Relaxed structures: Pt3Ag

A uniaxial stress strained Pt3Ag along [001]. Positive strain is tensile. The atoms and the rest of the lattice relaxed, so that the only stress is the imposed one.

Pt3Ag (Pm-3m), relaxed in rVV10 (our DFT code):
{"group": "Pm-3m", "cell": {"a": 4.039}, "sites": [["Ag", "1a", 0, 0, 0], ["Pt", "3c", 0, 0.5, 0.5]]}

Pt3Ag (Pm-3m), -1.6% uniaxial strain along [001], relaxed in r2SCAN (our DFT code):
{"group": "P4/mmm", "cell": {"a": 3.996, "c": 3.905}, "sites": [["Ag", "1a", 0, 0, 0], ["Pt", "1c", 0.5, 0.5, 0], ["Pt", "2e", 0, 0.5, 0.5]]}

Pt3Ag (Pm-3m), -1.6% uniaxial strain along [001], relaxed in PBEsol (VASP):
{"group": "P4/mmm", "cell": {"a": 3.966, "c": 3.876}, "sites": [["Ag", "1a", 0, 0, 0], ["Pt", "1c", 0.5, 0.5, 0], ["Pt", "2e", 0, 0.5, 0.5]]}

Pt3Ag (Pm-3m), -1.6% uniaxial strain along [001], relaxed in rVV10 (our DFT code):
{"group": "P4/mmm", "cell": {"a": 4.067, "c": 3.975}, "sites": [["Ag", "1a", 0, 0, 0], ["Pt", "1c", 0.5, 0.5, 0], ["Pt", "2e", 0, 0.5, 0.5]]}

Pt3Ag (Pm-3m), -1.6% uniaxial strain along [001], relaxed in LAK (VASP):
{"group": "P4/mmm", "cell": {"a": 4.082, "c": 3.988}, "sites": [["Ag", "1a", 0, 0, 0], ["Pt", "1c", 0.5, 0.5, 0], ["Pt", "2e", 0, 0.5, 0.5]]}

Pt3Ag (Pm-3m), -1.6% uniaxial strain along [001], relaxed in HSE06 (our DFT code):
{"group": "P4/mmm", "cell": {"a": 3.988, "c": 3.897}, "sites": [["Ag", "1a", 0, 0, 0], ["Pt", "1c", 0.5, 0.5, 0], ["Pt", "2e", 0, 0.5, 0.5]]}

Pt3Ag (Pm-3m), -1.6% uniaxial strain along [001], relaxed in LDA (SIESTA):
{"group": "P4/mmm", "cell": {"a": 3.936, "c": 3.845}, "sites": [["Ag", "1a", 0, 0, 0], ["Pt", "1c", 0.5, 0.5, 0], ["Pt", "2e", 0, 0.5, 0.5]]}

Pt3Ag (Pm-3m), -0.8% uniaxial strain along [001], relaxed in r2SCAN (our DFT code):
{"group": "P4/mmm", "cell": {"a": 3.982, "c": 3.937}, "sites": [["Ag", "1a", 0, 0, 0], ["Pt", "1c", 0.5, 0.5, 0], ["Pt", "2e", 0, 0.5, 0.5]]}

Pt3Ag (Pm-3m), -0.8% uniaxial strain along [001], relaxed in PBEsol (VASP):
{"group": "P4/mmm", "cell": {"a": 3.952, "c": 3.907}, "sites": [["Ag", "1a", 0, 0, 0], ["Pt", "1c", 0.5, 0.5, 0], ["Pt", "2e", 0, 0.5, 0.5]]}

Pt3Ag (Pm-3m), -0.8% uniaxial strain along [001], relaxed in rVV10 (our DFT code):
{"group": "P4/mmm", "cell": {"a": 4.053, "c": 4.007}, "sites": [["Ag", "1a", 0, 0, 0], ["Pt", "1c", 0.5, 0.5, 0], ["Pt", "2e", 0, 0.5, 0.5]]}

Pt3Ag (Pm-3m), -0.8% uniaxial strain along [001], relaxed in LAK (VASP):
{"group": "P4/mmm", "cell": {"a": 4.067, "c": 4.021}, "sites": [["Ag", "1a", 0, 0, 0], ["Pt", "1c", 0.5, 0.5, 0], ["Pt", "2e", 0, 0.5, 0.5]]}

Pt3Ag (Pm-3m), -0.8% uniaxial strain along [001], relaxed in HSE06 (our DFT code):
{"group": "P4/mmm", "cell": {"a": 3.974, "c": 3.928}, "sites": [["Ag", "1a", 0, 0, 0], ["Pt", "1c", 0.5, 0.5, 0], ["Pt", "2e", 0, 0.5, 0.5]]}

Pt3Ag (Pm-3m), -0.8% uniaxial strain along [001], relaxed in LDA (SIESTA):
{"group": "P4/mmm", "cell": {"a": 3.921, "c": 3.876}, "sites": [["Ag", "1a", 0, 0, 0], ["Pt", "1c", 0.5, 0.5, 0], ["Pt", "2e", 0, 0.5, 0.5]]}

Pt3Ag (Pm-3m), +0.8% uniaxial strain along [001], relaxed in r2SCAN (our DFT code):
{"group": "P4/mmm", "cell": {"a": 3.956, "c": 4.0}, "sites": [["Ag", "1a", 0, 0, 0], ["Pt", "1c", 0.5, 0.5, 0], ["Pt", "2e", 0, 0.5, 0.5]]}

Pt3Ag (Pm-3m), +0.8% uniaxial strain along [001], relaxed in PBEsol (VASP):
{"group": "P4/mmm", "cell": {"a": 3.926, "c": 3.97}, "sites": [["Ag", "1a", 0, 0, 0], ["Pt", "1c", 0.5, 0.5, 0], ["Pt", "2e", 0, 0.5, 0.5]]}

Pt3Ag (Pm-3m), +0.8% uniaxial strain along [001], relaxed in rVV10 (our DFT code):
{"group": "P4/mmm", "cell": {"a": 4.026, "c": 4.071}, "sites": [["Ag", "1a", 0, 0, 0], ["Pt", "1c", 0.5, 0.5, 0], ["Pt", "2e", 0, 0.5, 0.5]]}

Pt3Ag (Pm-3m), +0.8% uniaxial strain along [001], relaxed in LAK (VASP):
{"group": "P4/mmm", "cell": {"a": 4.04, "c": 4.086}, "sites": [["Ag", "1a", 0, 0, 0], ["Pt", "1c", 0.5, 0.5, 0], ["Pt", "2e", 0, 0.5, 0.5]]}

Pt3Ag (Pm-3m), +0.8% uniaxial strain along [001], relaxed in HSE06 (our DFT code):
{"group": "P4/mmm", "cell": {"a": 3.947, "c": 3.992}, "sites": [["Ag", "1a", 0, 0, 0], ["Pt", "1c", 0.5, 0.5, 0], ["Pt", "2e", 0, 0.5, 0.5]]}

Pt3Ag (Pm-3m), +0.8% uniaxial strain along [001], relaxed in LDA (SIESTA):
{"group": "P4/mmm", "cell": {"a": 3.895, "c": 3.939}, "sites": [["Ag", "1a", 0, 0, 0], ["Pt", "1c", 0.5, 0.5, 0], ["Pt", "2e", 0, 0.5, 0.5]]}

Pt3Ag (Pm-3m), +1.6% uniaxial strain along [001], relaxed in r2SCAN (our DFT code):
{"group": "P4/mmm", "cell": {"a": 3.943, "c": 4.032}, "sites": [["Ag", "1a", 0, 0, 0], ["Pt", "1c", 0.5, 0.5, 0], ["Pt", "2e", 0, 0.5, 0.5]]}

Pt3Ag (Pm-3m), +1.6% uniaxial strain along [001], relaxed in PBEsol (VASP):
{"group": "P4/mmm", "cell": {"a": 3.914, "c": 4.002}, "sites": [["Ag", "1a", 0, 0, 0], ["Pt", "1c", 0.5, 0.5, 0], ["Pt", "2e", 0, 0.5, 0.5]]}

Pt3Ag (Pm-3m), +1.6% uniaxial strain along [001], relaxed in rVV10 (our DFT code):
{"group": "P4/mmm", "cell": {"a": 4.013, "c": 4.104}, "sites": [["Ag", "1a", 0, 0, 0], ["Pt", "1c", 0.5, 0.5, 0], ["Pt", "2e", 0, 0.5, 0.5]]}

Pt3Ag (Pm-3m), +1.6% uniaxial strain along [001], relaxed in LAK (VASP):
{"group": "P4/mmm", "cell": {"a": 4.027, "c": 4.118}, "sites": [["Ag", "1a", 0, 0, 0], ["Pt", "1c", 0.5, 0.5, 0], ["Pt", "2e", 0, 0.5, 0.5]]}

Pt3Ag (Pm-3m), +1.6% uniaxial strain along [001], relaxed in HSE06 (our DFT code):
{"group": "P4/mmm", "cell": {"a": 3.936, "c": 4.023}, "sites": [["Ag", "1a", 0, 0, 0], ["Pt", "1c", 0.5, 0.5, 0], ["Pt", "2e", 0, 0.5, 0.5]]}

Pt3Ag (Pm-3m), +1.6% uniaxial strain along [001], relaxed in HSEsol (our DFT code):
{"group": "P4/mmm", "cell": {"a": 3.9, "c": 3.986}, "sites": [["Ag", "1a", 0, 0, 0], ["Pt", "1c", 0.5, 0.5, 0], ["Pt", "2e", 0, 0.5, 0.5]]}

Pt3Ag (Pm-3m), +1.6% uniaxial strain along [001], relaxed in LDA (SIESTA):
{"group": "P4/mmm", "cell": {"a": 3.884, "c": 3.97}, "sites": [["Ag", "1a", 0, 0, 0], ["Pt", "1c", 0.5, 0.5, 0], ["Pt", "2e", 0, 0.5, 0.5]]}

Pt3Ag (Pm-3m), +1.6% uniaxial strain along [001], other dimensions held, relaxed in r2SCAN (our DFT code):
{"group": "P4/mmm", "cell": {"a": 3.969, "c": 4.032}, "sites": [["Ag", "1a", 0, 0, 0], ["Pt", "1c", 0.5, 0.5, 0], ["Pt", "2e", 0, 0.5, 0.5]]}

Pt3Ag (Pm-3m), +1.6% uniaxial strain along [001], other dimensions held, relaxed in PBEsol (VASP):
{"group": "P4/mmm", "cell": {"a": 3.939, "c": 4.002}, "sites": [["Ag", "1a", 0, 0, 0], ["Pt", "1c", 0.5, 0.5, 0], ["Pt", "2e", 0, 0.5, 0.5]]}

Pt3Ag (Pm-3m), +1.6% uniaxial strain along [001], other dimensions held, relaxed in rVV10 (our DFT code):
{"group": "P4/mmm", "cell": {"a": 4.039, "c": 4.104}, "sites": [["Ag", "1a", 0, 0, 0], ["Pt", "1c", 0.5, 0.5, 0], ["Pt", "2e", 0, 0.5, 0.5]]}

Pt3Ag (Pm-3m), +1.6% uniaxial strain along [001], other dimensions held, relaxed in LAK (VASP):
{"group": "P4/mmm", "cell": {"a": 4.053, "c": 4.118}, "sites": [["Ag", "1a", 0, 0, 0], ["Pt", "1c", 0.5, 0.5, 0], ["Pt", "2e", 0, 0.5, 0.5]]}

Pt3Ag (Pm-3m), +1.6% uniaxial strain along [001], other dimensions held, relaxed in HSE06 (our DFT code):
{"group": "P4/mmm", "cell": {"a": 3.96, "c": 4.023}, "sites": [["Ag", "1a", 0, 0, 0], ["Pt", "1c", 0.5, 0.5, 0], ["Pt", "2e", 0, 0.5, 0.5]]}

Pt3Ag (Pm-3m), +1.6% uniaxial strain along [001], other dimensions held, relaxed in LDA (SIESTA):
{"group": "P4/mmm", "cell": {"a": 3.908, "c": 3.97}, "sites": [["Ag", "1a", 0, 0, 0], ["Pt", "1c", 0.5, 0.5, 0], ["Pt", "2e", 0, 0.5, 0.5]]}
